Relaxed structures: CaZrO3

In CaZrO3, every Ca atom was replaced by Mg or Sr. Each began in the structure of CaZrO3, and the atoms and the lattice relaxed within its symmetry.

CaZrO3 (R3c), relaxed in PBEsol (our DFT code):
{"group": "R3c", "cell": {"a": 5.625, "c": 14.297}, "sites": [["Ca", "6a", 0, 0, 0.0008], ["O", "18b", 0.0156, 0.4079, 0.0404], ["Zr", "6a", 0, 0, 0.2759]]}

CaZrO3 (R3c), relaxed in LDA (Quantum ESPRESSO):
{"group": "R3c", "cell": {"a": 5.577, "c": 14.153}, "sites": [["Ca", "6a", 0, 0, 0.4996], ["O", "18b", 0.0731, 0.3504, 0.2928], ["Zr", "6a", 0, 0, 0.2242]]}

CaZrO3 (R3c), relaxed in MS-B86bl (VASP):
{"group": "R3c", "cell": {"a": 5.703, "c": 14.502}, "sites": [["Ca", "6a", 0, 0, 0.4986], ["O", "18b", 0.0787, 0.3464, 0.293], ["Zr", "6a", 0, 0, 0.2245]]}

MgZrO3 (R3c), relaxed in PBEsol (our DFT code):
{"group": "R3c", "cell": {"a": 5.283, "c": 14.192}, "sites": [["Mg", "6a", 0, 0, 0.4859], ["O", "18b", 0.0037, 0.3027, 0.3795], ["Zr", "6a", 0, 0, 0.2737]]}

MgZrO3 (R3c), relaxed in LDA (Quantum ESPRESSO):
{"group": "R3c", "cell": {"a": 5.234, "c": 14.034}, "sites": [["Mg", "6a", 0, 0, 0.0145], ["O", "18b", 0.0331, 0.3661, 0.287], ["Zr", "6a", 0, 0, 0.2266]]}

MgZrO3 (R3c), relaxed in MS-B86bl (VASP):
{"group": "R3c", "cell": {"a": 5.324, "c": 14.354}, "sites": [["Mg", "6a", 0, 0, 0.4855], ["O", "18b", 0.0045, 0.3041, 0.3798], ["Zr", "6a", 0, 0, 0.2731]]}

SrZrO3 (R3c), relaxed in LDA (Quantum ESPRESSO):
{"group": "R3c", "cell": {"a": 5.765, "c": 13.942}, "sites": [["O", "18b", 0.0954, 0.3356, 0.3615], ["Sr", "6a", 0, 0, 0.0331], ["Zr", "6a", 0, 0, 0.2804]]}

SrZrO3 (R3c), relaxed in MS-B86bl (VASP):
{"group": "R3c", "cell": {"a": 5.875, "c": 14.316}, "sites": [["O", "18b", 0.1022, 0.3335, 0.3628], ["Sr", "6a", 0, 0, 0.0299], ["Zr", "6a", 0, 0, 0.2797]]}

SrZrO3 (R3c), held on the lattice of CaZrO3, relaxed in PBEsol (our DFT code):
{"group": "R3c", "cell": {"a": 5.625, "c": 14.297}, "sites": [["O", "18b", 0.0077, 0.4323, 0.0342], ["Sr", "6a", 0, 0, 0.0181], ["Zr", "6a", 0, 0, 0.2772]]}

SrZrO3 (R3c), held on the lattice of CaZrO3, relaxed in LDA (Quantum ESPRESSO):
{"group": "R3c", "cell": {"a": 5.577, "c": 14.154}, "sites": [["O", "18b", 0.009, 0.4312, 0.0345], ["Sr", "6a", 0, 0, 0.0175], ["Zr", "6a", 0, 0, 0.2769]]}

SrZrO3 (R3c), held on the lattice of CaZrO3, relaxed in MS-B86bl (VASP):
{"group": "R3c", "cell": {"a": 5.703, "c": 14.504}, "sites": [["O", "18b", 0.0051, 0.4364, 0.0331], ["Sr", "6a", 0, 0, 0.0208], ["Zr", "6a", 0, 0, 0.2777]]}
